Crystal record: Hg2Mg4SSe5 (Cm)

This crystal was derived from Cd2Zn4SSe5 (Cm; itself made from ZnSe by substitution) by replacing Cd by Hg, then replacing Zn by Mg.

Method
Structure relaxed by HSE06 in the program VASP. Relaxed separately: r2SCAN (VASP) and the machine-learned potential PET-OMAD-S.

Computing times, on virtual CPUs of a shared Intel Xeon server
Method | k-points | One run
HSE06 (VASP) | 3×3×1 | 7.2 min on 2 CPUs
r2SCAN (VASP) | 6×6×2 | 4.4 min on 12 CPUs
MGGAC (VASP) | 6×6×2 | 7.3 min on 4 CPUs
HSE12 (VASP) | 4×4×1 | 5.6 min on 8 CPUs
PET-OMAD-S | n/a | under 1 s on 1 CPU
One run is the wall time to compute the 12-atom cell from scratch, at fixed geometry with those k-points, plus any analysis of its bands, orbitals and charges, which differs between methods. Semilocal runs correct the energies, forces and stresses of HSE06 (VASP) for a coarse k-mesh, and a single run's time leaves them out.

Spin-orbit coupling is left out of the properties listed below, though the crystal holds Hg. The formation energy's elemental references include the S8 molecule. The HSE06 k-mesh is coarse, which can put its gap about 0.1 eV off.

Properties
Property | Method and value
Band gap (eV) | HSE06 gives 2.02, r2SCAN gives 1.51
Formation energy (eV/atom) | HSE06 gives −1.036, r2SCAN gives −1.054, PET-OMAD-S gives −0.876
Volume per atom (Å³) | HSE06 gives 26.70, r2SCAN gives 26.68, PET-OMAD-S gives 26.38
Bulk modulus (GPa) | PET-OMAD-S gives 48
Harmonic-mean electron mass (m_e) | r2SCAN gives 0.189

In HSE06 the gap is direct; the conduction edge is mainly Hg s and Se s.

Stability
At 0 K, PET-OMAD-S finds no imaginary vibration in a supercell of 48 atoms.

Structure
The crystal is monoclinic (Cm). Its primitive cell in POSCAR format:
Hg2Mg4SSe5
1.0
7.0246 -2.1221 0.0078
7.0246 2.1221 0.0078
-5.0972 0 10.7405
S Mg Se Hg
1 4 5 2
Direct
0.505 0.505 0.1288
0.6604 0.6604 0.3295
0.0018 0.0018 0.504
0.3319 0.3319 0.663
0.6664 0.6664 0.8316
0.1693 0.1693 0.9536
0.8325 0.8325 0.301
0.1635 0.1635 0.4553
0.4993 0.4993 0.6255
0.829 0.829 0.7849
0.0006 0.0006 0.0022
0.3403 0.3403 0.1708